Relaxed structures: In2AlAs3

In In2AlAs3, one As atom in 15 (next to 2 Al and 2 In) was replaced by Si, P or Se. All runs used one cell of 30 atoms, in which the atoms and the lattice relaxed.

Si substituting for As (next to 2 Al and 2 In) in In2AlAs3 (I-4m2), 1 in 15, relaxed in r2SCAN (VASP):
30
Lattice="-4.1988 -8.4326 0 8.4119 -4.2235 0 -2.1065 6.328 8.9556" pbc="T T T"
As 2.109 -10.546 0.003
In 4.207 -10.551 1.585
In -0.004 -6.323 1.553
In 4.209 -6.329 1.57
In 0.01 -2.112 1.553
In 4.21 -2.107 1.585
As 0.009 -8.421 3.144
As 4.213 -8.433 3.148
As 0.003 -4.218 3.143
As 4.204 -4.226 3.148
As -0.003 -0.015 3.144
Al 2.107 -8.439 4.513
Al -2.096 -4.236 4.484
Al 2.102 -4.199 4.484
Al -2.101 0.004 4.513
Al 2.102 -0.001 4.475
As 2.113 -6.305 5.806
As -2.107 -2.131 5.806
As 2.102 -2.099 5.818
Si -2.104 2.11 5.774
As 2.103 2.096 5.818
In 4.274 -2.107 7.343
In -0.07 2.105 7.343
In -4.203 -2.106 7.412
In -0.005 -2.103 7.401
In 4.21 2.1 7.401
As -4.22 0.023 8.949
As 0.013 4.197 8.949
As 0.004 0.014 8.952
As 4.201 -0.017 8.952

Si substituting for As (next to 2 Al and 2 In) in In2AlAs3 (I-4m2), 1 in 15, relaxed in PBEsol (VASP):
30
Lattice="-4.1937 -8.4208 0 8.405 -4.2192 0 -2.1056 6.32 8.9177" pbc="T T T"
As 2.109 -10.532 0.003
In -0.004 -6.314 1.542
In 0.011 -2.111 1.542
In 4.205 -10.538 1.577
In 4.206 -6.322 1.56
In 4.207 -2.105 1.577
As 0.012 -8.408 3.125
As 4.209 -8.422 3.13
As 0.004 -4.212 3.124
As 4.203 -4.221 3.13
As -0.005 -0.017 3.125
Al 2.107 -8.428 4.496
Al -2.094 -4.233 4.466
Al 2.101 -4.192 4.466
Al -2.1 0.004 4.496
Al 2.1 -0.002 4.455
As 2.114 -6.296 5.789
As -2.107 -2.128 5.789
As 2.099 -2.094 5.803
Si -2.102 2.108 5.754
As 2.102 2.091 5.803
In 4.27 -2.105 7.308
In -0.07 2.101 7.308
In -4.199 -2.103 7.386
In -0.008 -2.099 7.372
In 4.209 2.095 7.372
As -4.218 0.028 8.91
As 0.003 0.018 8.913
As 4.197 -0.021 8.913
As 0.014 4.188 8.91

P substituting for As (next to 2 Al and 2 In) in In2AlAs3 (I-4m2), 1 in 15, relaxed in r2SCAN (VASP):
30
Lattice="-4.2011 -8.3947 0 8.4023 -4.1974 0 -2.1006 6.2961 8.9361" pbc="T T T"
As 2.101 -10.493 0.004
In 4.213 -10.484 1.554
In 0.008 -6.305 1.57
In 4.201 -6.296 1.564
In -0.008 -2.09 1.57
In 4.189 -2.108 1.554
As 0 -4.197 3.146
As 0.004 -8.41 3.151
As 4.192 -8.397 3.153
As 4.211 -4.195 3.153
As -0.004 0.015 3.151
Al 2.098 -8.455 4.499
Al -2.102 -4.183 4.469
Al 2.102 -4.212 4.469
Al 2.101 0 4.468
Al -2.098 0.061 4.499
As 2.094 -6.323 5.792
As -2.094 -2.072 5.792
As 2.115 -2.106 5.793
P -2.101 2.099 5.79
As 2.086 2.106 5.793
In 4.248 -2.101 7.337
In -0.047 2.101 7.337
In -4.201 -2.099 7.37
In 0.009 -2.097 7.377
In 4.192 2.097 7.377
As -4.185 0.007 8.927
As -0.001 0.013 8.929
As 4.203 -0.014 8.929
As -0.016 4.19 8.927

P substituting for As (next to 2 Al and 2 In) in In2AlAs3 (I-4m2), 1 in 15, relaxed in PBEsol (VASP):
30
Lattice="-4.1958 -8.3843 0 8.3917 -4.1922 0 -2.0979 6.2882 8.9073" pbc="T T T"
As 2.098 -10.48 0.005
In 4.209 -10.47 1.547
In 4.183 -2.106 1.547
In 0.009 -6.298 1.564
In 4.196 -6.288 1.557
In -0.009 -2.087 1.564
As 0.005 -8.401 3.135
As 4.185 -8.386 3.138
As 0 -4.192 3.13
As 4.207 -4.19 3.138
As -0.005 0.017 3.135
Al 2.095 -8.448 4.487
Al -2.1 -4.176 4.454
Al 2.1 -4.208 4.454
Al 2.098 0 4.454
Al -2.095 0.064 4.487
As 2.09 -6.317 5.779
As -2.09 -2.068 5.779
As 2.113 -2.104 5.78
P -2.098 2.096 5.78
As 2.083 2.104 5.78
In -4.196 -2.096 7.348
In 4.245 -2.098 7.314
In -0.05 2.098 7.314
In 0.01 -2.095 7.355
In 4.186 2.095 7.355
As -4.178 0.007 8.897
As -0.001 0.014 8.899
As 4.197 -0.014 8.899
As -0.017 4.185 8.897

Se substituting for As (next to 2 Al and 2 In) in In2AlAs3 (I-4m2), 1 in 15, relaxed in r2SCAN (VASP):
30
Lattice="-4.2052 -8.499 0 8.4093 -4.249 0 -2.102 6.374 8.9918" pbc="T T T"
As -2.087 -6.398 0
As 2.096 -6.397 0.001
As 6.313 -6.351 0.001
As 2.086 -2.101 0
In 4.198 -10.628 1.563
In 0.005 -6.369 1.6
In 4.204 -6.374 1.589
In -0.005 -2.129 1.6
In 4.21 -2.12 1.563
As -0.004 -8.509 3.161
As 4.204 -8.512 3.155
As 0 -4.249 3.172
As 4.205 -4.236 3.155
As 0.003 0.01 3.161
Al 2.101 -8.445 4.46
Al 2.106 -4.255 4.498
Al -2.107 -4.244 4.498
Al -2.101 -0.053 4.46
Al 2.102 0 4.501
As 2.097 -6.372 5.817
As -2.097 -2.127 5.817
As 2.106 -2.126 5.798
Se -2.102 2.125 5.808
As 2.099 2.126 5.798
In -4.205 -2.125 7.406
In 0.008 -2.131 7.414
In 4.197 2.131 7.414
In 4.104 -2.124 7.503
In 0.101 2.124 7.503
As 0 -4.249 8.971

Se substituting for As (next to 2 Al and 2 In) in In2AlAs3 (I-4m2), 1 in 15, relaxed in PBEsol (VASP):
30
Lattice="-4.1986 -8.4874 0 8.3967 -4.2435 0 -2.099 6.3655 8.9583" pbc="T T T"
As -2.079 -6.391 0.001
As 2.093 -6.389 0.002
As 6.304 -6.342 0.002
As 2.079 -2.097 0.001
In 4.195 -10.611 1.551
In 0.008 -6.362 1.595
In 4.198 -6.365 1.581
In -0.008 -2.125 1.595
In 4.202 -2.12 1.551
As -0.005 -8.502 3.142
As 4.199 -8.501 3.136
As 4.197 -4.23 3.136
As 0.005 0.015 3.142
As 0 -4.244 3.155
Al 2.098 -8.44 4.445
Al -2.098 -0.047 4.445
Al 2.104 -4.254 4.481
Al -2.104 -4.233 4.481
Al 2.099 0 4.486
As 2.091 -6.367 5.803
As -2.091 -2.12 5.803
As 2.104 -2.126 5.78
Se -2.099 2.122 5.799
As 2.094 2.126 5.78
In -4.198 -2.122 7.379
In 0.013 -2.128 7.389
In 4.186 2.128 7.389
In 4.102 -2.122 7.476
In 0.096 2.122 7.476
As 0 -4.244 8.937
